Relaxed structures: Mg2HfZn3

Films of Mg2HfZn3 were cut with (110) or (101) faces. Each has the bulk's composition, and bare surfaces. Indices refer to the conventional cell of the ordered crystal (P4/mmm). On the cubic axes of the simpler crystal in which Mg and Hf aren't told apart, (110) is of the type {110} and (101) is of the type {310}. The in-plane lattice was held at the bulk's, and all atoms relaxed.

Mg2HfZn3 (P4/mmm), relaxed in PBEsol:
{"group": "P4/mmm", "cell": {"a": 3.14, "c": 10.378}, "sites": [["Hf", "1a", 0, 0, 0], ["Mg", "2g", 0, 0, 0.3354], ["Zn", "1d", 0.5, 0.5, 0.5], ["Zn", "2h", 0.5, 0.5, 0.1707]]}

The (110) surface of Mg2HfZn3 (P4/mmm), 8.9 Å film, relaxed in r2SCAN:
24
Lattice="10.3954 0 0 0 4.4677 0 0 0 19.6637" pbc="T T F"
Mg 3.378 2.234 6.148
Mg 7.017 2.234 6.148
Zn 5.198 0 6.543
Zn 1.769 0 6.573
Zn 8.626 0 6.573
Hf 0 2.234 6.667
Zn 5.198 2.234 8.266
Zn 1.896 2.234 8.659
Zn 8.499 2.234 8.659
Hf 0 0 8.771
Mg 3.586 0 8.783
Mg 6.809 0 8.783
Hf 0 2.234 10.893
Mg 3.586 2.234 10.881
Mg 6.809 2.234 10.881
Zn 1.896 0 11.005
Zn 8.499 0 11.005
Zn 5.198 0 11.398
Hf 0 0 12.996
Zn 1.769 2.234 13.091
Zn 5.198 2.234 13.12
Zn 8.626 2.234 13.091
Mg 3.378 0 13.516
Mg 7.017 0 13.516

The (110) surface of Mg2HfZn3 (P4/mmm), 8.9 Å film, relaxed in PBEsol:
24
Lattice="10.3771 0 0 0 4.4413 0 0 0 19.6637" pbc="T T F"
Mg 3.355 2.221 6.15
Mg 7.022 2.221 6.15
Zn 1.745 0 6.587
Zn 5.189 0 6.551
Zn 8.632 0 6.587
Hf 0 2.221 6.699
Zn 5.189 2.221 8.255
Zn 1.885 2.221 8.68
Zn 8.492 2.221 8.68
Hf 0 0 8.777
Mg 3.579 0 8.782
Mg 6.798 0 8.782
Hf 0 2.221 10.886
Mg 3.579 2.221 10.882
Mg 6.798 2.221 10.882
Zn 1.885 0 10.983
Zn 8.492 0 10.983
Zn 5.189 0 11.409
Hf 0 0 12.964
Zn 1.745 2.221 13.077
Zn 5.189 2.221 13.113
Zn 8.632 2.221 13.077
Mg 3.355 0 13.513
Mg 7.022 0 13.513

The (101) surface of Mg2HfZn3 (P4/mmm), 12.0 Å film, relaxed in r2SCAN:
24
Lattice="10.8648 0 0 0 3.1591 0 0 0 24.0362" pbc="T T F"
Zn 0.986 1.58 6.347
Mg 6.801 0 6.519
Zn 4.573 1.58 7.266
Hf 10.014 0 7.656
Mg 2.418 0 8.229
Zn 7.814 1.58 8.561
Mg 5.644 0 9.43
Zn 0.454 1.58 9.621
Zn 3.511 1.58 10.306
Hf 9.084 0 10.569
Zn 6.84 1.58 11.452
Mg 1.593 0 11.625
Mg 4.706 0 12.412
Zn 10.324 1.58 12.584
Hf 8.08 0 13.467
Zn 2.788 1.58 13.73
Zn 5.845 1.58 14.416
Mg 0.655 0 14.606
Zn 9.35 1.58 15.475
Mg 3.881 0 15.808
Hf 7.15 0 16.38
Zn 1.726 1.58 16.771
Mg 10.363 0 17.517
Zn 5.313 1.58 17.689

The (101) surface of Mg2HfZn3 (P4/mmm), 12.0 Å film, relaxed in PBEsol:
24
Lattice="10.8419 0 0 0 3.1405 0 0 0 24.0362" pbc="T T F"
Zn 0.86 1.57 6.304
Mg 6.882 0 6.541
Zn 4.598 1.57 7.182
Hf 9.975 0 7.732
Mg 2.411 0 8.111
Zn 7.78 1.57 8.665
Mg 5.557 0 9.386
Zn 0.513 1.57 9.635
Zn 3.414 1.57 10.265
Hf 9.11 0 10.605
Zn 6.845 1.57 11.376
Mg 1.576 0 11.687
Mg 4.71 0 12.35
Zn 10.282 1.57 12.66
Hf 8.017 0 13.431
Zn 2.871 1.57 13.771
Zn 5.772 1.57 14.402
Mg 0.728 0 14.65
Zn 9.348 1.57 15.371
Mg 3.875 0 15.925
Hf 7.153 0 16.304
Zn 1.687 1.57 16.854
Mg 10.245 0 17.495
Zn 5.425 1.57 17.732
